Orthorhombic SnPtS2Se2 from first principles

The starting structure is that of SnS2 (Fd-3m), with half of the S replaced by Se and half of the Sn replaced by Pt in one ordered arrangement.

The geometry is from PBE (420 eV cutoff) under symmetry constraints. Values from the machine-learned potential PET-MAD-S 1.6 and r2SCAN+D3(BJ) follow a separate relaxation.

Computing times, on virtual CPUs of a shared Intel Xeon (Granite Rapids) server
Method | k-points | One run
PBE | 4×4×4 | 2.4 min on 1 CPU
r2SCAN+D3(BJ) | 4×4×4 | 1.7 min on 1 CPU
PET-MAD-S 1.6 | n/a | under 1 s on 1 CPU
One run is the wall time to compute the 12-atom cell from scratch, at fixed geometry with those k-points, plus any analysis of its bands, orbitals and charges, which differs between methods.

The formation energy's elemental references include the S8 molecule.

The crystal is orthorhombic (Imm2). Its primitive cell in extended XYZ format, in Å:
12
Lattice="-3.7049 3.8111 5.2512 3.7049 -3.8111 5.2512 3.7049 3.8111 -5.2512" pbc="T T T"
S 3.705 2.21 1.31
S 0 1.601 6.561
S 1.824 3.811 3.78
S -1.824 3.811 3.78
Se 1.784 3.811 -1.18
Se 1.921 0 4.071
Se 0 5.492 1.282
Se 0 2.13 1.282
Sn 0 1.944 3.976
Sn 3.705 1.867 -1.275
Pt 1.821 0 6.586
Pt 1.884 3.811 1.335

Sn has 3 S at 2.61 to 2.62 and 3 Se at 2.70 to 2.73 Å; Pt has 3 S at 2.43 to 2.45 and 3 Se at 2.52 to 2.53 Å.

Property | Method and value
Formation energy (eV/atom) | PBE gives −0.379, PET-MAD-S 1.6 gives −0.463, r2SCAN+D3(BJ) gives −0.497
Bulk modulus (GPa) | PBE gives 38, PET-MAD-S 1.6 gives 44, r2SCAN+D3(BJ) gives 47
Shear modulus (GPa) | PBE gives 24, PET-MAD-S 1.6 gives 26, r2SCAN+D3(BJ) gives 30

At 0 K, PBE finds no imaginary vibration at the zone centre.